Relaxed structures: CaPdTe

In CaPdTe, every Ca atom was replaced by Mg or Ba. Each began in the structure of CaPdTe, and the atoms and the lattice relaxed within its symmetry.

CaPdTe (F-43m), relaxed in WC (ABINIT):
{"group": "F-43m", "cell": {"a": 6.591}, "sites": [["Ca", "4a", 0, 0, 0], ["Pd", "4c", 0.25, 0.25, 0.25], ["Te", "4b", 0, 0, 0.5]]}

CaPdTe (F-43m), relaxed in LAK (VASP):
{"group": "F-43m", "cell": {"a": 6.776}, "sites": [["Ca", "4a", 0, 0, 0], ["Pd", "4c", 0.25, 0.25, 0.25], ["Te", "4b", 0, 0, 0.5]]}

CaPdTe (F-43m), relaxed in r2SCAN-L (VASP):
{"group": "F-43m", "cell": {"a": 6.663}, "sites": [["Ca", "4a", 0, 0, 0], ["Pd", "4c", 0.25, 0.25, 0.25], ["Te", "4b", 0, 0, 0.5]]}

CaPdTe (F-43m), relaxed in B1WC (VASP):
{"group": "F-43m", "cell": {"a": 6.573}, "sites": [["Ca", "4a", 0, 0, 0], ["Pd", "4c", 0.25, 0.25, 0.25], ["Te", "4b", 0, 0, 0.5]]}

MgPdTe (F-43m), relaxed in LAK (VASP):
{"group": "F-43m", "cell": {"a": 6.454}, "sites": [["Mg", "4a", 0, 0, 0], ["Pd", "4c", 0.25, 0.25, 0.25], ["Te", "4b", 0, 0, 0.5]]}

MgPdTe (F-43m), relaxed in r2SCAN-L (VASP):
{"group": "F-43m", "cell": {"a": 6.38}, "sites": [["Mg", "4a", 0, 0, 0], ["Pd", "4c", 0.25, 0.25, 0.25], ["Te", "4b", 0, 0, 0.5]]}

BaPdTe (F-43m), unstable to distortion according to a learned potential, relaxed in WC (ABINIT):
{"group": "F-43m", "cell": {"a": 7.058}, "sites": [["Ba", "4a", 0, 0, 0], ["Pd", "4c", 0.25, 0.25, 0.25], ["Te", "4b", 0, 0, 0.5]]}

BaPdTe (F-43m), unstable to distortion according to a learned potential, relaxed in LAK (VASP):
{"group": "F-43m", "cell": {"a": 7.317}, "sites": [["Ba", "4a", 0, 0, 0], ["Pd", "4c", 0.25, 0.25, 0.25], ["Te", "4b", 0, 0, 0.5]]}

BaPdTe (F-43m), unstable to distortion according to a learned potential, relaxed in r2SCAN-L (VASP):
{"group": "F-43m", "cell": {"a": 7.155}, "sites": [["Ba", "4a", 0, 0, 0], ["Pd", "4c", 0.25, 0.25, 0.25], ["Te", "4b", 0, 0, 0.5]]}

BaPdTe (F-43m), unstable to distortion according to a learned potential, relaxed in B1WC (VASP):
{"group": "F-43m", "cell": {"a": 7.024}, "sites": [["Ba", "4a", 0, 0, 0], ["Pd", "4c", 0.25, 0.25, 0.25], ["Te", "4b", 0, 0, 0.5]]}

BaPdTe (F-43m), held on the lattice of CaPdTe, relaxed in r2SCAN (VASP):
{"group": "F-43m", "cell": {"a": 6.652}, "sites": [["Ba", "4a", 0, 0, 0], ["Pd", "4c", 0.25, 0.25, 0.25], ["Te", "4b", 0, 0, 0.5]]}

BaPdTe (F-43m), held on the lattice of CaPdTe, relaxed in PBEsol (Quantum ESPRESSO):
{"group": "F-43m", "cell": {"a": 6.58}, "sites": [["Ba", "4a", 0, 0, 0], ["Pd", "4c", 0.25, 0.25, 0.25], ["Te", "4b", 0, 0, 0.5]]}

BaPdTe (F-43m), held on the lattice of CaPdTe, relaxed in LAK (VASP):
{"group": "F-43m", "cell": {"a": 6.776}, "sites": [["Ba", "4a", 0, 0, 0], ["Pd", "4c", 0.25, 0.25, 0.25], ["Te", "4b", 0, 0, 0.5]]}

BaPdTe (F-43m), held on the lattice of CaPdTe, relaxed in r2SCAN-L (VASP):
{"group": "F-43m", "cell": {"a": 6.663}, "sites": [["Ba", "4a", 0, 0, 0], ["Pd", "4c", 0.25, 0.25, 0.25], ["Te", "4b", 0, 0, 0.5]]}
